Relaxed structures: NbW4Ge3Si7

In NbW4Ge3Si7, every Nb atom was replaced by V, Mo or Ta. Each began in the structure of NbW4Ge3Si7, and the atoms and the lattice relaxed within its symmetry.

TaW4Ge3Si7 (Cm), relaxed in PBEsol:
{"group": "Cm", "cell": {"a": 20.024, "b": 4.587, "c": 4.605, "beta": 96.41}, "sites": [["Ge", "2a", 0.0656, 0, 0.5326], ["Ge", "2a", 0.2657, 0, 0.1327], ["Ge", "2a", 0.3356, 0, 0.6671], ["Si", "2a", 0.0327, 0.5, 0.2595], ["Si", "2a", 0.1318, 0, 0.0651], ["Si", "2a", 0.1667, 0.5, 0.3342], ["Si", "2a", 0.2327, 0.5, 0.8593], ["Si", "2a", 0.3676, 0.5, 0.9433], ["Si", "2a", 0.4317, 0.5, 0.467], ["Si", "2a", 0.4691, 0, 0.7344], ["Ta", "2a", 0.1991, 0, 0.5986], ["W", "2a", 0.0998, 0.5, 0.8033], ["W", "2a", 0.3009, 0.5, 0.4019], ["W", "2a", 0.4032, 0, 0.2032], ["W", "2a", 0.4981, 0.5, 0.998]]}
